Relaxed structures: Ag2BrI

Shear strain was applied to Ag2BrI between [010] and [100]. The strain is the decrease of the right angle between them, in hundredths of a radian. Indices refer to the conventional cell of the ordered crystal (C2/m). On the cubic axes of the simpler crystal in which Br and I aren't told apart, [010] is of the type <110> and [100] is of the type <332>. Only the atoms relaxed in the strained cells.

Ag2BrI (C2/m), +1.2% shear strain between [010] and [100], relaxed in PBE (VASP):
{"group": "P-1", "cell": {"a": 4.278, "b": 7.344, "c": 11.197, "alpha": 76.91, "beta": 79.11, "gamma": 73.76}, "sites": [["Ag", "2i", 0.0097, 0.2415, 0.7392], ["Ag", "2i", 0.3303, 0.2498, 0.0892], ["Ag", "2i", 0.3402, 0.7479, 0.5761], ["Br", "1g", 0, 0.5, 0.5], ["Br", "2i", 0.3371, 0.9853, 0.3429], ["I", "1a", 0, 0, 0], ["I", "2i", 0.332, 0.5109, 0.8226]]}

Ag2BrI (C2/m), +2.4% shear strain between [010] and [100], relaxed in PBE (VASP):
{"group": "P-1", "cell": {"a": 4.278, "b": 7.32, "c": 11.192, "alpha": 77.02, "beta": 79.24, "gamma": 74.39}, "sites": [["Ag", "2i", 0.01, 0.2411, 0.7392], ["Ag", "2i", 0.3301, 0.25, 0.0892], ["Ag", "2i", 0.3431, 0.7476, 0.576], ["Br", "1g", 0, 0.5, 0.5], ["Br", "2i", 0.3384, 0.9851, 0.3429], ["I", "1a", 0, 0, 0], ["I", "2i", 0.3306, 0.511, 0.8225]]}

Ag2BrI (C2/m), +3.6% shear strain between [010] and [100], relaxed in PBE (VASP):
{"group": "P-1", "cell": {"a": 4.278, "b": 7.296, "c": 11.188, "alpha": 77.14, "beta": 79.36, "gamma": 75.03}, "sites": [["Ag", "2i", 0.0106, 0.2406, 0.7392], ["Ag", "2i", 0.3297, 0.2502, 0.0892], ["Ag", "2i", 0.3467, 0.747, 0.5758], ["Br", "1g", 0, 0.5, 0.5], ["Br", "2i", 0.3399, 0.9848, 0.3429], ["I", "1a", 0, 0, 0], ["I", "2i", 0.3291, 0.5112, 0.8225]]}
